Tetragonal TiCoGe2 from first principles

TiCoGe2 was built from TiCoCu2 (Pmmm; itself made from TiAl by substitution) by replacing Cu by Ge.

How was it computed?
Structure relaxed by PBE in the program VASP. Also run on that structure: SCAN (VASP). Relaxed separately: the machine-learned potential MACE-MPA-0.

Computing times, on virtual CPUs of a shared server
Method | k-points | One run
PBE (VASP) | 16×10×8 | 3.9 min on 12 CPUs
SCAN (VASP) | 16×10×8 | 11 min on 6 CPUs
MACE-MPA-0 | n/a | under 1 s on 1 CPU
One run is the wall time to compute the 4-atom cell from scratch, at fixed geometry with those k-points, plus any analysis of its bands, orbitals and charges, which differs between methods.

The cell's proportions changed by 84% as it relaxed. A machine-learned potential finds that this structure, once disturbed, distorts and gains at least 68 meV per atom. The density of states is a broadened average over interpolated bands, and can be 20% or more from the value at the Fermi level itself. The Fermi velocity is from interpolated bands, which at times puts it 10 to 20% too low. The spins were started parallel, and another order may lie lower.

Where are the atoms?
The crystal is tetragonal (P4/mmm). Its primitive cell in POSCAR format:
TiCoGe2
1.0
2.9069 0 0
0 2.9069 0
0 0 6.6468
Ti Co Ge
1 1 2
Direct
0.5 0.5 0
0.5 0.5 0.5
0 0 0.7187
0 0 0.2813

What does the calculation predict?
Property | PBE | MACE-MPA-0 | SCAN
Formation energy (eV/atom) | −0.248 | −0.211 | n/a
Spin moment per atom (μB) | 0.02 | n/a | 0.17
Volume per atom (Å³) | 14.04 | 13.89 | n/a
Density of states at E_F (states/eV per atom) | 0.71 | n/a | 0.43
Mean Fermi velocity (10⁵ m/s) | 2.8 | n/a | 3.6

It has no band gap in PBE, and the states at the Fermi level are mainly Co d and Ti d.

What is known of its stability?
At 0 K, MACE-MPA-0 finds almost no stiffness against one strain.